Computed properties of MoAl2 (P6422)

This crystal was derived from WAl2 (P6422) by replacing W by Mo.

Structure relaxed by r2SCAN in our DFT code. Also run on that structure: RPA@r2SCAN (VASP). Relaxed separately: the hybrid HSE06 (our DFT code) and PBEsol (our DFT code).

Computing times, on virtual CPUs of a shared AMD EPYC server
Method | k-points | One run
r2SCAN (our DFT code) | 8×8×5 | 25 s on 1 CPU
r2SCAN (VASP) | 8×8×5 | not given
PBEsol (our DFT code) | 8×8×5 | 17 s on 1 CPU
mBEEF (VASP) | 8×8×5 | not given
r2SCAN+SOC (our DFT code) | 8×8×5 | 52 s on 1 CPU
HSE06 (our DFT code) | 8×8×5 | 52 s on 4 CPUs
RPA@r2SCAN (VASP) | n/a | not given
PBEsol+DMFT (w2dynamics) | 10×10×6 | not given
One run is the wall time to compute the 9-atom cell from scratch, at fixed geometry with those k-points, plus any analysis of its bands, orbitals and charges, which differs between methods. The RPA's time for a cell covers about twenty starts of its program, on the primitive cell and several k-meshes, which count as one run. DMFT's k-points and times are for primitive cells, which can have fewer atoms, and one run covers its bands and all the iterations of its loop.

A machine-learned potential finds that this structure, once disturbed, distorts and gains at least 31 meV per atom. The RPA's numerical error is about 5 meV per atom in a crystal with a clear gap and 15 in one without, or at times three times that, so it doesn't resolve smaller differences. HSE06 tends to make a metal's bands too wide and its moments too large, so a GGA is often nearer to measurement. The density of states is a broadened average over interpolated bands, and can be 20% or more from the value at the Fermi level itself.

The crystal is hexagonal, P6422 (No. 181), with a = 4.822 Å, c = 6.793 Å. Its sites are Al 6i (0.1702, 0.3404, 0); Mo 3c (1/2, 0, 0).

At 0 K, PBEsol finds it unstable against strain.

Method | Formation energy (eV/atom) | Volume per atom (Å³) | Density of states at E_F (states/eV per atom) | Highest phonon at Γ (cm⁻¹)
r2SCAN | −0.176 | 15.20 | 0.72 | n/a
HSE06 | −0.157 | 15.12 | 0.54 | 369
PBEsol | −0.156 | 15.09 | 0.76 | 366
RPA@r2SCAN | −0.177 | n/a | n/a | n/a

It has no band gap in r2SCAN, and the states at the Fermi level are mainly Mo d. It has none in HSE06 either. The force field EAM disagrees on the volume per atom, giving 16.34 Å³. Dynamical mean-field theory (PBEsol+DMFT in w2dynamics; U = 3.2 eV and J = 0.53 eV on Mo d) describes the paramagnet at 600 K. Such results depend on U and J. The paramagnet is a Fermi liquid. It has a mass enhancement of 1.1 and no large unscreened d moment.